Nb6ReAl (Pm-3)

Nb6ReAl was modelled from Nb6WAl (Pm-3) by replacing W by Re.

We optimised the atoms and lattice with plane-wave r2SCAN in our DFT code, keeping the symmetry. We then ran the hybrid HSE06 (our DFT code) on the result. For comparison we relaxed it with PBEsol (our DFT code) and the machine-learned potential PET-MAD-S 1.6.

Computing times, on virtual CPUs of a shared AMD EPYC server
Method | k-points | One run
r2SCAN (our DFT code) | 8×8×8 | 36 s on 1 CPU
PBEsol (our DFT code) | 8×8×8 | 20 s on 1 CPU
TASK (VASP) | 8×8×8 | not given
r2SCAN+D3(BJ)+SOC (our DFT code) | 8×8×8 | 82 s on 1 CPU
HSE06 (our DFT code) | 7×7×7 | 50 s on 6 CPUs
PET-MAD-S 1.6 | n/a | under 1 s on 1 CPU
PBEsol+DMFT (w2dynamics) | 8×8×8 | not given
One run is the wall time to compute the 8-atom cell from scratch, at fixed geometry with those k-points, plus any analysis of its bands, orbitals and charges, which differs between methods. DMFT's k-points and times are for primitive cells, which can have fewer atoms, and one run covers its bands and all the iterations of its loop.

The resistivity is only the part that phonons cause in a perfect, ordered crystal, by the Boltzmann equation with harmonic phonons and no thermal expansion. In tests, half of 74 compounds measured 1.1 to 2 times r2SCAN's value, or 1.2 to 2.1 times PBEsol's, in part from their defects. A quarter measured more, carbides often several times as much, and a few about a third less than was computed. Spin-orbit coupling is left out, and can matter with Re: in tests with Ta, W, Re, Ir and Pt, leaving it out put the resistivity 4 to 36% low. HSE06 tends to make a metal's bands too wide and its moments too large, so a GGA is often nearer to measurement. The density of states is a broadened average over interpolated bands, and can be 20% or more from the value at the Fermi level itself.

Cubic, Pm-3 (No. 200), with a = 5.171 Å
Al 1b (1/2, 1/2, 1/2)
Nb 6f (0, 1/2, 0.244)
Re 1a (0, 0, 0)

Formation energy (eV/atom): r2SCAN gives −0.249, PBEsol gives −0.211, PET-MAD-S 1.6 gives −0.183
Volume per atom (Å³): r2SCAN gives 17.28, PBEsol gives 16.89, PET-MAD-S 1.6 gives 17.42
Resistivity from phonons at 300 K (mean over directions), in μΩ cm: r2SCAN gives 40.3, PBEsol gives 41.3
Bulk modulus (GPa): PBEsol gives 202, PET-MAD-S 1.6 gives 148
Density of states at E_F (states/eV per atom): r2SCAN gives 0.62, HSE06 gives 0.41, PBEsol gives 0.67
Shear modulus (GPa): PBEsol gives 80, PET-MAD-S 1.6 gives 38

It has no band gap in r2SCAN, and the states at the Fermi level are mainly Nb d. It has none in HSE06 either. Dynamical mean-field theory (PBEsol+DMFT in w2dynamics; U = 3 eV and J = 0.48 eV on Nb d) describes the paramagnet at 600 K. Such results depend on U and J. The paramagnet is a Fermi liquid. It has a mass enhancement of 1.1 and no large unscreened d moment.

At 0 K, r2SCAN finds no imaginary vibration in a supercell of 64 atoms.